Relaxed structures: GeSi3

In GeSi3, every Ge atom was replaced by C or Sn. Each began in the structure of GeSi3, and the atoms and the lattice relaxed within its symmetry.

GeSi3 (Pmn21), relaxed in PBE (VASP):
{"group": "Pmn2_1", "cell": {"a": 3.895, "b": 6.434, "c": 6.744}, "sites": [["Ge", "2a", 0, 0.8155, 0.6668], ["Si", "2a", 0, 0.1939, 0.6666], ["Si", "2a", 0, 0.315, 0.3366], ["Si", "2a", 0, 0.6847, 0.33]]}

GeSi3 (Pmn21), relaxed in LDA (CP2K):
{"group": "Pmn2_1", "cell": {"a": 3.826, "b": 6.328, "c": 6.623}, "sites": [["Ge", "2a", 0, 0.8149, 0.6668], ["Si", "2a", 0, 0.1921, 0.6666], ["Si", "2a", 0, 0.3147, 0.3359], ["Si", "2a", 0, 0.6851, 0.3307]]}

CSi3 (Pmn21), relaxed in PBE (VASP):
{"group": "Pmn2_1", "cell": {"a": 3.396, "b": 5.793, "c": 6.067}, "sites": [["C", "2a", 0, 0.7965, 0.6656], ["Si", "2a", 0, 0.1305, 0.6632], ["Si", "2a", 0, 0.2968, 0.3079], ["Si", "2a", 0, 0.7028, 0.3633]]}

CSi3 (Pmn21), relaxed in LDA (CP2K):
{"group": "Pmn2_1", "cell": {"a": 3.334, "b": 5.72, "c": 5.988}, "sites": [["C", "2a", 0, 0.797, 0.6655], ["Si", "2a", 0, 0.1304, 0.6626], ["Si", "2a", 0, 0.297, 0.3079], ["Si", "2a", 0, 0.7018, 0.364]]}

SnSi3 (Pmn21), relaxed in PBE (VASP):
{"group": "Pmn2_1", "cell": {"a": 4.044, "b": 6.707, "c": 7.025}, "sites": [["Si", "2a", 0, 0.2148, 0.6661], ["Si", "2a", 0, 0.3231, 0.3473], ["Si", "2a", 0, 0.6766, 0.3202], ["Sn", "2a", 0, 0.8229, 0.6664]]}

SnSi3 (Pmn21), relaxed in LDA (CP2K):
{"group": "Pmn2_1", "cell": {"a": 3.97, "b": 6.58, "c": 6.881}, "sites": [["Si", "2a", 0, 0.2121, 0.6664], ["Si", "2a", 0, 0.3222, 0.3459], ["Si", "2a", 0, 0.6776, 0.3211], ["Sn", "2a", 0, 0.8219, 0.6666]]}

SnSi3 (Pmn21), held on the lattice of GeSi3, relaxed in PBE (VASP):
{"group": "Pmn2_1", "cell": {"a": 3.899, "b": 6.431, "c": 6.74}, "sites": [["Si", "2a", 0, 0.2157, 0.6674], ["Si", "2a", 0, 0.3231, 0.3468], ["Si", "2a", 0, 0.6779, 0.32], ["Sn", "2a", 0, 0.8253, 0.6658]]}

SnSi3 (Pmn21), held on the lattice of GeSi3, relaxed in LDA (CP2K):
{"group": "Pmn2_1", "cell": {"a": 3.831, "b": 6.325, "c": 6.619}, "sites": [["Si", "2a", 0, 0.2129, 0.6674], ["Si", "2a", 0, 0.3223, 0.3457], ["Si", "2a", 0, 0.6786, 0.3209], ["Sn", "2a", 0, 0.824, 0.666]]}
